Relaxed structures: LaBr3

In LaBr3, one Br atom in 18 was replaced by S or Se. All runs used one cell of 24 atoms, in which the atoms and the lattice relaxed.

LaBr3 (P63/m), relaxed in r2SCAN (VASP):
{"group": "P6_3/m", "cell": {"a": 8.064, "c": 4.51}, "sites": [["Br", "6h", 0.087, 0.3877, 0.75], ["La", "2c", "1/3", "2/3", 0.25]]}

S substituting for Br in LaBr3 (P63/m), 1 in 18, spin-polarized, relaxed in r2SCAN (VASP):
24
Lattice="8.0075 -0.0089 4.51 -4.0109 7.0035 4.5092 -3.9955 -6.9943 4.5089" pbc="T T T"
Br -1.875 -2.135 3.391
Br 2.746 -0.622 3.379
Br -0.855 2.713 3.379
Br -2.093 -4.922 5.644
Br 0.863 -2.725 5.632
La 4.03 -2.354 5.633
La -3.992 -2.345 5.639
Br -2.717 0.614 5.649
Br 5.248 0.602 5.639
Br -3.165 4.281 5.645
La 0.019 4.66 5.645
Br 1.84 2.078 5.693
La 0.015 -4.682 7.889
Br 3.159 -4.303 7.901
Br -1.867 -2.127 7.883
Br -5.253 -0.614 7.878
Br 2.772 -0.632 7.908
La -3.992 2.296 7.885
La 4.002 2.32 7.895
S -0.998 3.028 7.887
Br 2.145 4.915 7.892
Br 0.852 -2.737 10.139
Br -2.71 0.619 10.128
Br 1.84 2.075 10.083

S substituting for Br in LaBr3 (P63/m), 1 in 18, spin-polarized, relaxed in PBEsol (VASP):
24
Lattice="7.851 -0.0108 4.4479 -3.9363 6.8806 4.4508 -3.9172 -6.8688 4.4498" pbc="T T T"
Br -1.823 -2.093 3.342
Br 2.673 -0.6 3.331
Br -0.837 2.652 3.334
La 3.942 -2.32 5.549
Br -2.066 -4.84 5.572
Br 0.841 -2.66 5.56
La -3.908 -2.297 5.562
Br -2.646 0.596 5.571
Br 5.158 0.576 5.563
Br 1.788 2.028 5.616
Br -3.106 4.222 5.569
La 0.013 4.575 5.574
La 0.014 -4.599 7.79
Br 3.098 -4.24 7.797
Br -1.813 -2.079 7.78
Br -5.162 -0.595 7.776
Br 2.701 -0.615 7.799
La -3.911 2.256 7.782
La 3.923 2.27 7.788
S -1.006 2.988 7.777
Br 2.117 4.83 7.79
Br 1.786 2.025 9.946
Br 0.837 -2.675 10.009
Br -2.643 0.604 10.002

Se substituting for Br in LaBr3 (P63/m), 1 in 18, spin-polarized, relaxed in r2SCAN (VASP):
24
Lattice="8.054 0.0194 4.4989 -4.0167 7.0137 4.5111 -4.0497 -7.0317 4.5094" pbc="T T T"
Br -1.918 -2.156 3.4
Br 2.785 -0.6 3.382
Br -0.856 2.74 3.392
Br 0.847 -2.751 5.605
La -4.051 -2.364 5.628
La 4.047 -2.317 5.635
Br -2.787 0.586 5.631
Br 5.291 0.64 5.643
La 0.06 4.702 5.629
Br -2.14 -4.942 5.658
Br 1.899 2.123 5.666
Br -3.164 4.265 5.691
La 0 -4.687 7.882
Br 3.155 -4.295 7.883
Br -1.903 -2.129 7.858
Br -5.317 -0.638 7.884
Br 2.763 -0.611 7.88
La -4.072 2.262 7.891
La 4.04 2.36 7.89
Se -0.954 2.909 7.872
Br 2.183 4.946 7.9
Br 0.841 -2.731 10.125
Br -2.756 0.601 10.135
Br 1.86 2.103 10.073

Se substituting for Br in LaBr3 (P63/m), 1 in 18, spin-polarized, relaxed in PBEsol (VASP):
24
Lattice="7.8808 0.0226 4.4189 -3.9431 6.8956 4.4593 -3.9799 -6.9139 4.4548" pbc="T T T"
Br 2.715 -0.567 3.314
Br -1.881 -2.12 3.351
Br -0.843 2.683 3.357
Br 0.808 -2.684 5.527
La 3.928 -2.277 5.536
Br -2.13 -4.863 5.589
La -3.985 -2.322 5.56
Br -2.738 0.562 5.564
Br 5.188 0.617 5.56
Br 1.844 2.082 5.577
Br -3.089 4.195 5.649
La 0.067 4.631 5.551
Se -0.964 2.858 7.732
La -0.013 -4.605 7.775
Br 3.072 -4.232 7.767
Br -1.861 -2.08 7.751
Br -5.247 -0.623 7.793
Br 2.667 -0.588 7.76
La -4.013 2.22 7.8
La 3.942 2.31 7.774
Br 2.149 4.87 7.804
Br 1.769 2.062 9.914
Br 0.802 -2.671 9.989
Br -2.692 0.594 10.003
